Crystal record: Hf3Pd2In3 (P-62m)

The starting structure is a calculated one from the Alexandria database (agm002234090).

Method
VASP relaxed the cell in r2SCAN, with PBE PAW potentials (Pd, In_d, Hf_pv), a 450 eV cutoff, Gaussian smearing of 0.1 eV. That geometry also served for TASK (VASP). A copy was also relaxed with PBEsol (GPAW) and the machine-learned potential SevenNet-0.

Computing times, on virtual CPUs of a shared Intel Xeon server
Method | k-points | One run
r2SCAN (VASP) | 6×6×11 | not given
r2SCAN (GPAW) | 6×6×11 | 4.1 min on 8 CPUs
PBEsol (GPAW) | 6×6×11 | 2.1 min on 4 CPUs
TASK (VASP) | 6×6×11 | not given
SevenNet-0 | n/a | under 1 s on 1 CPU
PBEsol+DMFT (w2dynamics) | 10×6×6 | not given
One run is the wall time to compute the 8-atom cell from scratch, at fixed geometry with those k-points, plus any analysis of its bands, orbitals and charges, which differs between methods. DMFT's k-points and times are for primitive cells, which can have fewer atoms, and one run covers its bands and all the iterations of its loop.

TASK is a meta-GGA for band gaps, whose exchange depends strongly on the kinetic energy density, with LDA correlation. The density of states is a broadened average over interpolated bands, and can be 20% or more from the value at the Fermi level itself.

Structure
The crystal is hexagonal (P-62m). Its primitive cell in extended XYZ format, in Å:
8
Lattice="7.4582 0 0 -3.7291 6.459 0 0 0 3.3098" pbc="T T T"
Pd 0 4.306 1.655
Pd 3.729 2.153 1.655
In 5.707 0 1.655
In 0.875 1.516 1.655
In -2.854 4.943 1.655
Hf 3.079 0 0
Hf 2.189 3.792 0
Hf -1.54 2.667 0

Properties
Property | Method and value
Formation energy (eV/atom) | r2SCAN gives −0.515, PBEsol gives −0.504, SevenNet-0 gives −0.508
Volume per atom (Å³) | r2SCAN gives 19.93, PBEsol gives 19.52, SevenNet-0 gives 20.35
Bulk modulus (GPa) | SevenNet-0 gives 123
Density of states at E_F (states/eV per atom) | r2SCAN gives 0.61, PBEsol gives 0.67, TASK gives 0.54

It has no band gap in r2SCAN, and the states at the Fermi level are mainly Hf d and Pd d. Dynamical mean-field theory (PBEsol+DMFT in w2dynamics; U = 5.1 eV and J = 0.7 eV on Pd d) describes the paramagnet at 600 K. Such results depend on U and J. The paramagnet is a Fermi liquid. It has a mass enhancement of 1.0 and no large unscreened d moment.

Stability
At 0 K, SevenNet-0 finds it unstable, with imaginary vibration in a supercell of 32 atoms (down to 29i cm⁻¹).